Relaxed structures: InSeBr

In InSeBr, every Br atom was replaced by Cl or I. Each began in the structure of InSeBr, and the atoms and the lattice relaxed within its symmetry.

InSeBr (P3m1), relaxed in HSE06+D3 (VASP):
{"group": "P3m1", "cell": {"a": 3.949, "c": 6.421}, "sites": [["Br", "1c", "2/3", "1/3", 0.7272], ["In", "1a", 0, 0, 0.0087], ["Se", "1b", "1/3", "2/3", 0.2117]]}

InSeBr (P3m1), relaxed in optB88-vdW (VASP):
{"group": "P3m1", "cell": {"a": 4.001, "c": 6.246}, "sites": [["Br", "1c", "2/3", "1/3", 0.7143], ["In", "1a", 0, 0, 0.0093], ["Se", "1b", "1/3", "2/3", 0.224]]}

InSeBr (P3m1), relaxed in LDA (SIESTA):
{"group": "P3m1", "cell": {"a": 3.915, "c": 5.92}, "sites": [["Br", "1c", "2/3", "1/3", 0.7042], ["In", "1a", 0, 0, 0.0081], ["Se", "1b", "1/3", "2/3", 0.2352]]}

InSeCl (P3m1), relaxed in HSE06+D3 (VASP):
{"group": "P3m1", "cell": {"a": 3.906, "c": 6.167}, "sites": [["Cl", "1c", "2/3", "1/3", 0.7335], ["In", "1a", 0, 0, 0.0005], ["Se", "1b", "1/3", "2/3", 0.2136]]}

InSeCl (P3m1), relaxed in rev-vdW-DF2 (Quantum ESPRESSO):
{"group": "P3m1", "cell": {"a": 3.934, "c": 5.99}, "sites": [["Cl", "1c", "2/3", "1/3", 0.7218], ["In", "1a", 0, 0, 0.0011], ["Se", "1b", "1/3", "2/3", 0.2247]]}

InSeCl (P3m1), relaxed in r2SCAN+D3(BJ) (VASP):
{"group": "P3m1", "cell": {"a": 3.903, "c": 6.043}, "sites": [["Cl", "1c", "2/3", "1/3", 0.7268], ["In", "1a", 0, 0, 0.0003], ["Se", "1b", "1/3", "2/3", 0.2205]]}

InSeCl (P3m1), relaxed in optB88-vdW (VASP):
{"group": "P3m1", "cell": {"a": 3.957, "c": 5.977}, "sites": [["Cl", "1c", "2/3", "1/3", 0.7202], ["In", "1a", 0, 0, 0.0009], ["Se", "1b", "1/3", "2/3", 0.2265]]}

InSeCl (P3m1), relaxed in LDA (SIESTA) (doubtful: it relaxed to a cell whose proportions differ from the given one's by over 8%):
{"group": "P3m1", "cell": {"a": 3.879, "c": 5.654}, "sites": [["Cl", "1c", "2/3", "1/3", 0.7096], ["In", "1a", 0, 0, 0.9997], ["Se", "1b", "1/3", "2/3", 0.2383]]}

InSeI (P3m1), relaxed in HSE06+D3 (VASP):
{"group": "P3m1", "cell": {"a": 4.037, "c": 6.752}, "sites": [["I", "1c", "2/3", "1/3", 0.7202], ["In", "1a", 0, 0, 0.0191], ["Se", "1b", "1/3", "2/3", 0.2083]]}

InSeI (P3m1), relaxed in rev-vdW-DF2 (Quantum ESPRESSO):
{"group": "P3m1", "cell": {"a": 4.064, "c": 6.547}, "sites": [["I", "1c", "2/3", "1/3", 0.7073], ["In", "1a", 0, 0, 0.0199], ["Se", "1b", "1/3", "2/3", 0.2204]]}

InSeI (P3m1), relaxed in r2SCAN+D3(BJ) (VASP):
{"group": "P3m1", "cell": {"a": 4.042, "c": 6.626}, "sites": [["I", "1c", "2/3", "1/3", 0.7137], ["In", "1a", 0, 0, 0.0193], ["Se", "1b", "1/3", "2/3", 0.2146]]}

InSeI (P3m1), relaxed in optB88-vdW (VASP):
{"group": "P3m1", "cell": {"a": 4.093, "c": 6.58}, "sites": [["I", "1c", "2/3", "1/3", 0.7074], ["In", "1a", 0, 0, 0.0197], ["Se", "1b", "1/3", "2/3", 0.2204]]}

InSeI (P3m1), relaxed in LDA (SIESTA):
{"group": "P3m1", "cell": {"a": 4.001, "c": 6.255}, "sites": [["I", "1c", "2/3", "1/3", 0.6981], ["In", "1a", 0, 0, 0.0189], ["Se", "1b", "1/3", "2/3", 0.2306]]}

InSeI (P3m1), held on the lattice of InSeBr, relaxed in HSE06+D3 (VASP):
{"group": "P3m1", "cell": {"a": 3.949, "c": 6.42}, "sites": [["I", "1c", "2/3", "1/3", 0.7052], ["In", "1a", 0, 0, 0.0189], ["Se", "1b", "1/3", "2/3", 0.2235]]}

InSeI (P3m1), held on the lattice of InSeBr, relaxed in rev-vdW-DF2 (Quantum ESPRESSO):
{"group": "P3m1", "cell": {"a": 3.975, "c": 6.244}, "sites": [["I", "1c", "2/3", "1/3", 0.6944], ["In", "1a", 0, 0, 0.0196], ["Se", "1b", "1/3", "2/3", 0.2337]]}

InSeI (P3m1), held on the lattice of InSeBr, relaxed in r2SCAN+D3(BJ) (VASP):
{"group": "P3m1", "cell": {"a": 3.947, "c": 6.3}, "sites": [["I", "1c", "2/3", "1/3", 0.6996], ["In", "1a", 0, 0, 0.019], ["Se", "1b", "1/3", "2/3", 0.229]]}

InSeI (P3m1), held on the lattice of InSeBr, relaxed in optB88-vdW (VASP):
{"group": "P3m1", "cell": {"a": 4.001, "c": 6.246}, "sites": [["I", "1c", "2/3", "1/3", 0.6938], ["In", "1a", 0, 0, 0.0195], ["Se", "1b", "1/3", "2/3", 0.2343]]}

InSeI (P3m1), held on the lattice of InSeBr, relaxed in LDA (SIESTA):
{"group": "P3m1", "cell": {"a": 3.915, "c": 5.921}, "sites": [["I", "1c", "2/3", "1/3", 0.6855], ["In", "1a", 0, 0, 0.0182], ["Se", "1b", "1/3", "2/3", 0.244]]}
